Relaxed structures: AuZr2

In AuZr2, every Au atom was replaced by Zn or Ag. Each began in the structure of AuZr2, and the atoms and the lattice relaxed within its symmetry.

ZnZr2 (I4/mmm), relaxed in LDA (VASP):
{"group": "I4/mmm", "cell": {"a": 3.02, "c": 12.422}, "sites": [["Zn", "2a", 0, 0, 0], ["Zr", "4e", 0, 0, 0.3439]]}

ZnZr2 (I4/mmm), held on the lattice of AuZr2, relaxed in LDA (VASP):
{"group": "I4/mmm", "cell": {"a": 3.246, "c": 11.425}, "sites": [["Zn", "2a", 0, 0, 0], ["Zr", "4e", 0, 0, 0.344]]}

ZnZr2 (I4/mmm), held on the lattice of AuZr2, relaxed in r2SCAN (VASP):
{"group": "I4/mmm", "cell": {"a": 3.297, "c": 11.666}, "sites": [["Zn", "2a", 0, 0, 0], ["Zr", "4e", 0, 0, 0.3433]]}
